Relaxed structures: Hf4CuZn

In Hf4CuZn, one Cu atom in 4 was replaced by Fe, Ni or Pt. All runs used one cell of 24 atoms, in which the atoms and the lattice relaxed.

Hf4CuZn (P4/mmm), relaxed in PBEsol (VASP):
{"group": "P4/mmm", "cell": {"a": 3.154, "c": 11.166}, "sites": [["Cu", "1a", 0, 0, 0], ["Hf", "2g", 0, 0, 0.3385], ["Hf", "2h", 0.5, 0.5, 0.1528], ["Zn", "1d", 0.5, 0.5, 0.5]]}

Hf4CuZn (P4/mmm), relaxed in BEEF-vdW (VASP):
{"group": "P4/mmm", "cell": {"a": 3.202, "c": 11.359}, "sites": [["Cu", "1a", 0, 0, 0], ["Hf", "2g", 0, 0, 0.3379], ["Hf", "2h", 0.5, 0.5, 0.1541], ["Zn", "1d", 0.5, 0.5, 0.5]]}

Fe substituting for Cu in Hf4CuZn (P4/mmm), 1 in 4, spin-polarized, relaxed in r2SCAN (VASP):
{"group": "I4/mmm", "cell": {"a": 6.359, "c": 22.374}, "sites": [["Cu", "2b", 0, 0, 0.5], ["Cu", "4c", 0, 0.5, 0], ["Fe", "2a", 0, 0, 0], ["Hf", "4e", 0, 0, 0.1689], ["Hf", "4e", 0, 0, 0.3312], ["Hf", "8g", 0, 0.5, 0.1689], ["Hf", "16m", 0.247, 0.247, 0.0754], ["Zn", "8f", 0.25, 0.25, 0.25]]}

Fe substituting for Cu in Hf4CuZn (P4/mmm), 1 in 4, spin-polarized, relaxed in PBEsol (VASP):
{"group": "I4/mmm", "cell": {"a": 6.321, "c": 22.025}, "sites": [["Cu", "2b", 0, 0, 0.5], ["Cu", "4c", 0, 0.5, 0], ["Fe", "2a", 0, 0, 0], ["Hf", "4e", 0, 0, 0.1687], ["Hf", "4e", 0, 0, 0.3317], ["Hf", "8g", 0, 0.5, 0.1684], ["Hf", "16m", 0.2461, 0.2461, 0.0745], ["Zn", "8f", 0.25, 0.25, 0.25]]}

Fe substituting for Cu in Hf4CuZn (P4/mmm), 1 in 4, spin-polarized, relaxed in BEEF-vdW (VASP):
{"group": "I4/mmm", "cell": {"a": 6.41, "c": 22.502}, "sites": [["Cu", "2b", 0, 0, 0.5], ["Cu", "4c", 0, 0.5, 0], ["Fe", "2a", 0, 0, 0], ["Hf", "4e", 0, 0, 0.1685], ["Hf", "4e", 0, 0, 0.3319], ["Hf", "8g", 0, 0.5, 0.1681], ["Hf", "16m", 0.2462, 0.2462, 0.0752], ["Zn", "8f", 0.25, 0.25, 0.25]]}

Ni substituting for Cu in Hf4CuZn (P4/mmm), 1 in 4, relaxed in r2SCAN (VASP):
{"group": "I4/mmm", "cell": {"a": 6.345, "c": 22.456}, "sites": [["Cu", "2b", 0, 0, 0.5], ["Cu", "4c", 0, 0.5, 0], ["Hf", "4e", 0, 0, 0.1695], ["Hf", "4e", 0, 0, 0.3314], ["Hf", "8g", 0, 0.5, 0.1688], ["Hf", "16m", 0.2481, 0.2481, 0.0757], ["Ni", "2a", 0, 0, 0], ["Zn", "8f", 0.25, 0.25, 0.25]]}

Ni substituting for Cu in Hf4CuZn (P4/mmm), 1 in 4, relaxed in PBEsol (VASP):
{"group": "I4/mmm", "cell": {"a": 6.299, "c": 22.259}, "sites": [["Cu", "2b", 0, 0, 0.5], ["Cu", "4c", 0, 0.5, 0], ["Hf", "4e", 0, 0, 0.1695], ["Hf", "4e", 0, 0, 0.3316], ["Hf", "8g", 0, 0.5, 0.1688], ["Hf", "16m", 0.248, 0.248, 0.0756], ["Ni", "2a", 0, 0, 0], ["Zn", "8f", 0.25, 0.25, 0.25]]}

Ni substituting for Cu in Hf4CuZn (P4/mmm), 1 in 4, relaxed in BEEF-vdW (VASP):
{"group": "I4/mmm", "cell": {"a": 6.398, "c": 22.643}, "sites": [["Cu", "2b", 0, 0, 0.5], ["Cu", "4c", 0, 0.5, 0], ["Hf", "4e", 0, 0, 0.169], ["Hf", "4e", 0, 0, 0.332], ["Hf", "8g", 0, 0.5, 0.1683], ["Hf", "16m", 0.248, 0.248, 0.0761], ["Ni", "2a", 0, 0, 0], ["Zn", "8f", 0.25, 0.25, 0.25]]}

Pt substituting for Cu in Hf4CuZn (P4/mmm), 1 in 4, relaxed in r2SCAN (VASP):
{"group": "I4/mmm", "cell": {"a": 6.377, "c": 22.481}, "sites": [["Cu", "2b", 0, 0, 0.5], ["Cu", "4c", 0, 0.5, 0], ["Hf", "4e", 0, 0, 0.1697], ["Hf", "4e", 0, 0, 0.3302], ["Hf", "8g", 0, 0.5, 0.1693], ["Hf", "16m", 0.2486, 0.2486, 0.4229], ["Pt", "2a", 0, 0, 0], ["Zn", "8f", 0.25, 0.25, 0.25]]}

Pt substituting for Cu in Hf4CuZn (P4/mmm), 1 in 4, relaxed in PBEsol (VASP):
{"group": "I4/mmm", "cell": {"a": 6.331, "c": 22.294}, "sites": [["Cu", "2b", 0, 0, 0.5], ["Cu", "4c", 0, 0.5, 0], ["Hf", "4e", 0, 0, 0.1696], ["Hf", "4e", 0, 0, 0.3303], ["Hf", "8g", 0, 0.5, 0.1694], ["Hf", "16m", 0.2484, 0.2484, 0.423], ["Pt", "2a", 0, 0, 0], ["Zn", "8f", 0.25, 0.25, 0.25]]}

Pt substituting for Cu in Hf4CuZn (P4/mmm), 1 in 4, relaxed in BEEF-vdW (VASP):
{"group": "I4/mmm", "cell": {"a": 6.427, "c": 22.68}, "sites": [["Cu", "2b", 0, 0, 0.5], ["Cu", "4c", 0, 0.5, 0], ["Hf", "4e", 0, 0, 0.1692], ["Hf", "4e", 0, 0, 0.3307], ["Hf", "8g", 0, 0.5, 0.1689], ["Hf", "16m", 0.2487, 0.2487, 0.4225], ["Pt", "2a", 0, 0, 0], ["Zn", "8f", 0.25, 0.25, 0.25]]}
